Crystal record: Ni5Ag (Cmmm)

Ni5Ag was built from Ni5In (Cmmm) by replacing In by Ag.

We optimised the atoms and lattice with plane-wave r2SCAN in our DFT code, keeping the symmetry. We then ran PBEsol+SOC (VASP) on the result. For comparison we relaxed it with PBEsol (our DFT code).

Computing times, on virtual CPUs of a shared AMD EPYC server
Method | k-points | One run
r2SCAN (our DFT code) | 12×12×11 | 2.1 min on 2 CPUs
PBEsol (our DFT code) | 12×12×11 | 2.5 min on 1 CPU
PBEsol+SOC (VASP) | 12×12×11 | not given
r2SCAN-L (VASP) | 12×12×11 | not given
r2SCAN+rVV10 (our DFT code) | 12×12×11 | 64 s on 2 CPUs
PBEsol+DMFT (w2dynamics) | 10×10×10 | not given
One run is the wall time to compute the 6-atom cell from scratch, at fixed geometry with those k-points, plus any analysis of its bands, orbitals and charges, which differs between methods. DMFT's k-points and times are for primitive cells, which can have fewer atoms, and one run covers its bands and all the iterations of its loop.

r2SCAN tends to overstate a metal's moments. The density of states is a broadened average over interpolated bands, and can be 20% or more from the value at the Fermi level itself. Bulk Ni5Ag was computed with parallel spins. At its relaxed geometry under PBEsol, the lower of two antiparallel starts ends about 15 meV per magnetic atom higher, and no other order was tried. That test may not hold for r2SCAN, which finds much larger moments.

The crystal is orthorhombic (Cmmm). Its primitive cell in POSCAR format:
Ni5Ag
1.0
1.8009 -5.375 0
1.8009 5.375 0
0 0 3.6039
Ni Ag
5 1
Direct
0 0 0
0.6738 0.3262 0
0.3262 0.6738 0
0.8256 0.1744 0.5
0.1744 0.8256 0.5
0.5 0.5 0.5

Property | Method and value
Formation energy (eV/atom) | r2SCAN gives 0.189, PBEsol gives 0.162
Spin moment per atom (μB) | r2SCAN gives 0.57, PBEsol gives 0.46, PBEsol+SOC gives 0.45
Volume per atom (Å³) | r2SCAN gives 11.63, PBEsol gives 11.42
Bulk modulus (GPa) | PBEsol gives 201
Density of states at E_F (states/eV per atom) | r2SCAN gives 1.26, PBEsol gives 1.70, PBEsol+SOC gives 1.75
Shear modulus (GPa) | PBEsol gives 81

It has no band gap in r2SCAN, and the states at the Fermi level are mainly Ni d. Dynamical mean-field theory (PBEsol+DMFT in w2dynamics; U = 8.5 eV and J = 0.93 eV on Ni d) describes the paramagnet at 600 K. Such results depend on U and J. The paramagnet is a Fermi liquid. It has a mass enhancement of 2.6 and no large unscreened d moment.

At 0 K, r2SCAN finds no imaginary vibration at the zone centre. In r2SCAN it is unstable against its elements.